Relaxed structures: TiMo3C2N2

In TiMo3C2N2, one C atom in 8 was replaced by S, Ge or Se. All runs used one cell of 32 atoms, in which the atoms and the lattice relaxed.

TiMo3C2N2 (P-3m1), relaxed in PBEsol (VASP):
{"group": "P-3m1", "cell": {"a": 2.876, "c": 11.176}, "sites": [["C", "2d", "1/3", "2/3", 0.1281], ["Mo", "1b", 0, 0, 0.5], ["Mo", "2c", 0, 0, 0.2486], ["N", "2d", "1/3", "2/3", 0.3718], ["Ti", "1a", 0, 0, 0]]}

S substituting for C in TiMo3C2N2 (P-3m1), 1 in 8, relaxed in PBEsol (VASP):
{"group": "P3m1", "cell": {"a": 5.779, "c": 11.319}, "sites": [["C", "1b", "1/3", "2/3", 0.1347], ["C", "3d", 0.0006, 0.5003, 0.8692], ["C", "3d", 0.3347, 0.1673, 0.1314], ["Mo", "1c", "2/3", "1/3", 0.25], ["Mo", "1c", "2/3", "1/3", 0.4976], ["Mo", "1c", "2/3", "1/3", 0.7494], ["Mo", "3d", 0.1602, 0.3205, 0.4983], ["Mo", "3d", 0.1665, 0.3331, 0.2508], ["Mo", "3d", 0.1733, 0.3466, 0.7447], ["N", "1a", 0, 0, 0.6281], ["N", "1b", "1/3", "2/3", 0.376], ["N", "3d", 0.334, 0.167, 0.3716], ["N", "3d", 0.5004, 0.0008, 0.6229], ["S", "1a", 0, 0, 0.8776], ["Ti", "1c", "2/3", "1/3", 0.9996], ["Ti", "3d", 0.1738, 0.3477, 0.0068]]}

Ge substituting for C in TiMo3C2N2 (P-3m1), 1 in 8, relaxed in PBEsol (VASP):
{"group": "P3m1", "cell": {"a": 5.804, "c": 11.368}, "sites": [["C", "1b", "1/3", "2/3", 0.138], ["C", "3d", 0.0027, 0.5013, 0.8682], ["C", "3d", 0.3351, 0.1675, 0.1328], ["Ge", "1a", 0, 0, 0.879], ["Mo", "1c", "2/3", "1/3", 0.2508], ["Mo", "1c", "2/3", "1/3", 0.4978], ["Mo", "1c", "2/3", "1/3", 0.7491], ["Mo", "3d", 0.1589, 0.3178, 0.4978], ["Mo", "3d", 0.1662, 0.3324, 0.2522], ["Mo", "3d", 0.1752, 0.3505, 0.7412], ["N", "1a", 0, 0, 0.6269], ["N", "1b", "1/3", "2/3", 0.3768], ["N", "3d", 0.334, 0.167, 0.3715], ["N", "3d", 0.5019, 0.0038, 0.6199], ["Ti", "1c", "2/3", "1/3", 0.9979], ["Ti", "3d", 0.178, 0.356, 0.0109]]}

Se substituting for C in TiMo3C2N2 (P-3m1), 1 in 8, relaxed in PBEsol (VASP):
{"group": "P3m1", "cell": {"a": 5.799, "c": 11.381}, "sites": [["C", "1b", "1/3", "2/3", 0.1381], ["C", "3d", 0.0013, 0.5006, 0.8678], ["C", "3d", 0.3351, 0.1676, 0.133], ["Mo", "1c", "2/3", "1/3", 0.2507], ["Mo", "1c", "2/3", "1/3", 0.4971], ["Mo", "1c", "2/3", "1/3", 0.7488], ["Mo", "3d", 0.1593, 0.3186, 0.4976], ["Mo", "3d", 0.1663, 0.3327, 0.2519], ["Mo", "3d", 0.1759, 0.3518, 0.7414], ["N", "1a", 0, 0, 0.6268], ["N", "1b", "1/3", "2/3", 0.3769], ["N", "3d", 0.334, 0.167, 0.3718], ["N", "3d", 0.501, 0.002, 0.6206], ["Se", "1a", 0, 0, 0.8788], ["Ti", "1c", "2/3", "1/3", 0.9994], ["Ti", "3d", 0.1778, 0.3557, 0.0102]]}
